Relaxed structures: Hg2Mg3SSe4

In Hg2Mg3SSe4, a fraction x of the Se atoms was replaced by Te. Every composition used one cell of 20 atoms with 8 of these sites, and the atoms and the lattice relaxed.

Hg2Mg3SSe4 (Cm), relaxed in r2SCAN (VASP):
{"group": "Cm", "cell": {"a": 7.343, "b": 4.243, "c": 17.39, "beta": 98.06}, "sites": [["Hg", "2a", 0.3002, 0.5, 0.4036], ["Hg", "2a", 0.3966, 0, 0.1894], ["Mg", "2a", 0.0002, 0, 0.9995], ["Mg", "2a", 0.101, 0.5, 0.8025], ["Mg", "2a", 0.2019, 0, 0.6046], ["S", "2a", 0.0473, 0, 0.1413], ["Se", "2a", 0.1509, 0.5, 0.9518], ["Se", "2a", 0.2514, 0, 0.7541], ["Se", "2a", 0.3532, 0.5, 0.5587], ["Se", "2a", 0.4474, 0, 0.3444]]}

Hg2Mg3SSe4 (Cm), relaxed in PBEsol (VASP):
{"group": "Cm", "cell": {"a": 7.321, "b": 4.234, "c": 17.297, "beta": 98.06}, "sites": [["Hg", "2a", 0.1033, 0.5, 0.8106], ["Hg", "2a", 0.1998, 0, 0.5977], ["Mg", "2a", 0.2984, 0.5, 0.3965], ["Mg", "2a", 0.3993, 0, 0.1974], ["Mg", "2a", 0.4994, 0.5, 0.9992], ["S", "2a", 0.452, 0.5, 0.8566], ["Se", "2a", 0.0523, 0.5, 0.6557], ["Se", "2a", 0.1474, 0, 0.443], ["Se", "2a", 0.249, 0.5, 0.2462], ["Se", "2a", 0.349, 0, 0.0473]]}

Hg4Mg6S2TeSe7 (Pm), relaxed in PBEsol (VASP):
{"group": "Pm", "cell": {"a": 7.39, "b": 4.248, "c": 17.434, "beta": 98.24}, "sites": [["Hg", "1a", 0.1936, 0, 0.5959], ["Hg", "1a", 0.6074, 0, 0.8224], ["Hg", "1b", 0.1006, 0.5, 0.8108], ["Hg", "1b", 0.7091, 0.5, 0.5889], ["Mg", "1a", 0.0016, 0, 0.0004], ["Mg", "1a", 0.3987, 0, 0.1985], ["Mg", "1a", 0.7995, 0, 0.392], ["Mg", "1b", 0.2953, 0.5, 0.3955], ["Mg", "1b", 0.4986, 0.5, 0.0023], ["Mg", "1b", 0.8999, 0.5, 0.1958], ["S", "1a", 0.9556, 0, 0.8585], ["S", "1b", 0.4478, 0.5, 0.8607], ["Se", "1a", 0.1446, 0, 0.4417], ["Se", "1a", 0.3486, 0, 0.0496], ["Se", "1a", 0.7486, 0, 0.2432], ["Se", "1b", 0.0519, 0.5, 0.6554], ["Se", "1b", 0.2475, 0.5, 0.2461], ["Se", "1b", 0.6461, 0.5, 0.4367], ["Se", "1b", 0.8487, 0.5, 0.0467], ["Te", "1a", 0.5563, 0, 0.6588]]}

Hg2Mg3STe2Se2 (Pm), relaxed in PBEsol (VASP):
{"group": "Pm", "cell": {"a": 7.555, "b": 4.352, "c": 17.85, "beta": 98.02}, "sites": [["Hg", "1a", 0.1932, 0, 0.6075], ["Hg", "1a", 0.6059, 0, 0.8175], ["Hg", "1b", 0.103, 0.5, 0.8143], ["Hg", "1b", 0.7118, 0.5, 0.5955], ["Mg", "1a", 0.3856, 0, 0.2002], ["Mg", "1a", 0.7868, 0, 0.4008], ["Mg", "1a", 0.9813, 0, 0.9912], ["Mg", "1b", 0.3101, 0.5, 0.3933], ["Mg", "1b", 0.5121, 0.5, 0.9925], ["Mg", "1b", 0.9142, 0.5, 0.1881], ["S", "1a", 0.9507, 0, 0.8534], ["S", "1b", 0.4501, 0.5, 0.8542], ["Se", "1b", 0.05, 0.5, 0.661], ["Se", "1b", 0.2488, 0.5, 0.2468], ["Se", "1b", 0.6477, 0.5, 0.4447], ["Se", "1b", 0.8505, 0.5, 0.0413], ["Te", "1a", 0.1484, 0, 0.4497], ["Te", "1a", 0.3423, 0, 0.0446], ["Te", "1a", 0.5563, 0, 0.6587], ["Te", "1a", 0.751, 0, 0.2446]]}

Hg2Mg3STe3Se (Pm), relaxed in PBEsol (VASP):
{"group": "Pm", "cell": {"a": 7.647, "b": 4.425, "c": 18.108, "beta": 97.93}, "sites": [["Hg", "1a", 0.2034, 0, 0.5983], ["Hg", "1a", 0.6065, 0, 0.8178], ["Hg", "1b", 0.1052, 0.5, 0.8157], ["Hg", "1b", 0.6963, 0.5, 0.5949], ["Mg", "1a", 0.3838, 0, 0.1996], ["Mg", "1a", 0.7845, 0, 0.4048], ["Mg", "1a", 0.9939, 0, 0.9872], ["Mg", "1b", 0.3148, 0.5, 0.3915], ["Mg", "1b", 0.4963, 0.5, 0.989], ["Mg", "1b", 0.9161, 0.5, 0.2016], ["S", "1a", 0.9509, 0, 0.8516], ["S", "1b", 0.4507, 0.5, 0.8526], ["Se", "1b", 0.2535, 0.5, 0.2472], ["Se", "1b", 0.6468, 0.5, 0.4459], ["Te", "1a", 0.1498, 0, 0.4433], ["Te", "1a", 0.3456, 0, 0.0452], ["Te", "1a", 0.5561, 0, 0.6591], ["Te", "1a", 0.7451, 0, 0.2506], ["Te", "1b", 0.0511, 0.5, 0.6578], ["Te", "1b", 0.8497, 0.5, 0.0464]]}

Hg2Mg3STe4 (Cm), relaxed in r2SCAN (VASP):
{"group": "Cm", "cell": {"a": 7.815, "b": 4.528, "c": 18.459, "beta": 98.04}, "sites": [["Hg", "2a", 0.1055, 0.5, 0.8171], ["Hg", "2a", 0.2053, 0, 0.6045], ["Mg", "2a", 0.2977, 0.5, 0.3982], ["Mg", "2a", 0.3966, 0, 0.192], ["Mg", "2a", 0.4945, 0.5, 0.9867], ["S", "2a", 0.4506, 0.5, 0.8537], ["Te", "2a", 0.0571, 0.5, 0.6621], ["Te", "2a", 0.1487, 0, 0.45], ["Te", "2a", 0.2482, 0.5, 0.2457], ["Te", "2a", 0.3459, 0, 0.0399]]}
